Computed properties of Ti3MoIr (Cmcm)

The starting structure is a calculated one from the Alexandria database (agm005866279).

Structure relaxed by r2SCAN in our DFT code. Also run on that structure: the hybrid HSE06 (our DFT code). Relaxed separately: PBEsol (our DFT code) and the machine-learned potential PET-OMat-S.

Computing times, on virtual CPUs of a shared AMD EPYC server
Method | k-points | One run
r2SCAN (our DFT code) | 7×7×7 | 86 s on 1 CPU
r2SCAN (VASP) | 7×7×7 | not given
PBEsol (our DFT code) | 7×7×7 | 60 s on 1 CPU
MS0 (VASP) | 7×7×7 | not given
r2SCAN+SOC (our DFT code) | 7×7×7 | 2.3 min on 2 CPUs
HSE06 (our DFT code) | 7×7×7 | 72 s on 8 CPUs
PET-OMat-S | n/a | under 1 s on 1 CPU
One run is the wall time to compute the 10-atom cell from scratch, at fixed geometry with those k-points, plus any analysis of its bands, orbitals and charges, which differs between methods.

HSE06 tends to make a metal's bands too wide and its moments too large, so a GGA is often nearer to measurement. The density of states is a broadened average over interpolated bands, and can be 20% or more from the value at the Fermi level itself.

Property | Method and value
Formation energy (eV/atom) | r2SCAN gives −0.564, PBEsol gives −0.531, PET-OMat-S gives −0.529
Volume per atom (Å³) | r2SCAN gives 15.45, PBEsol gives 15.06, PET-OMat-S gives 15.60
Bulk modulus (GPa) | PBEsol gives 185, PET-OMat-S gives 170
Density of states at E_F (states/eV per atom) | r2SCAN gives 0.99, HSE06 gives 0.81, PBEsol gives 1.00
Shear modulus (GPa) | PBEsol gives 80, PET-OMat-S gives 71
Debye temperature from elasticity (K) | PBEsol gives 392, PET-OMat-S gives 372
Highest phonon at Γ (cm⁻¹) | PBEsol gives 316, PET-OMat-S gives 309

It has no band gap in r2SCAN, and the states at the Fermi level are mainly Ti d. It has none in HSE06 either.

At 0 K, PBEsol finds no imaginary vibration at the zone centre.

The crystal is orthorhombic, Cmcm (No. 63), with a = 4.425 Å, b = 15.707 Å, c = 4.446 Å. Its sites are Ti 4c (0, 0.0575, 3/4), 4c (0, 0.2499, 3/4), 4c (0, 0.5582, 1/4); Mo 4c (0, 0.1490, 1/4); Ir 4c (0, 0.3503, 1/4).